Monoclinic InSnBr3 from first principles

This crystal was built from InSnI3 (C2/m) by replacing I by Br.

How was it computed?
Structure relaxed by HSE06 in our DFT code. Relaxed separately: r2SCAN (our DFT code) and r2SCAN+SOC (our DFT code).

Computing times, on virtual CPUs of a shared AMD EPYC server
Method | k-points | One run
HSE06 (our DFT code) | 5×5×2 | 69 s on 2 CPUs
r2SCAN (our DFT code) | 6×6×2 | 64 s on 1 CPU
r2SCAN+SOC (our DFT code) | 6×6×2 | 51 s on 2 CPUs
DD-r2SCANH (our DFT code) | 4×4×1 | 80 s on 2 CPUs
One run is the wall time to compute the 10-atom cell from scratch, at fixed geometry with those k-points, plus any analysis of its bands, orbitals and charges, which differs between methods. One run of DD-r2SCANH (our DFT code) leaves out the run for its permittivity. Semilocal runs correct the energies, forces and stresses of HSE06 (our DFT code) for a coarse k-mesh, and a single run's time leaves them out.

The formation energy's elemental references include the Br2 molecule. The HSE06 k-mesh is coarse, which can put its gap about 0.05 eV off.

Where are the atoms?
The crystal is monoclinic (C2/m). Its primitive cell in JSON:
{"lattice_angstrom": [[7.2302, -2.2014, -0.4702], [7.2302, 2.2014, -0.4702], [-3.9606, 0.0, 12.2887]], "species": ["In", "In", "Sn", "Sn", "Br", "Br", "Br", "Br", "Br", "Br"], "fractional": [[0.0359, 0.0359, 0.3615], [0.9641, 0.9641, 0.6385], [0.2369, 0.2369, 0.17], [0.7631, 0.7631, 0.83], [0.142, 0.142, 0.873], [0.858, 0.858, 0.127], [0.3686, 0.3686, 0.3833], [0.6314, 0.6314, 0.6167], [0.3753, 0.3753, 0.7655], [0.6247, 0.6247, 0.2345]]}

What is known of its stability?
At 0 K, HSE06 finds it unstable, with imaginary vibration at the zone centre (down to 25i cm⁻¹), though PBEsol in our DFT code finds no imaginary vibration at the zone centre.

What does the calculation predict?
Method | Band gap (eV) | Formation energy (eV/atom) | Volume per atom (Å³) | Harmonic-mean electron mass (m_e)
HSE06 | 2.53 | −0.812 | 38.30 | n/a
r2SCAN | 1.83 | −0.895 | 36.25 | 0.403
r2SCAN+SOC | 1.77 | −0.885 | 36.24 | n/a

In HSE06 the gap is direct. Local-orbital LDA in the program SIESTA has no result, as its relaxation didn't settle in 14 steps.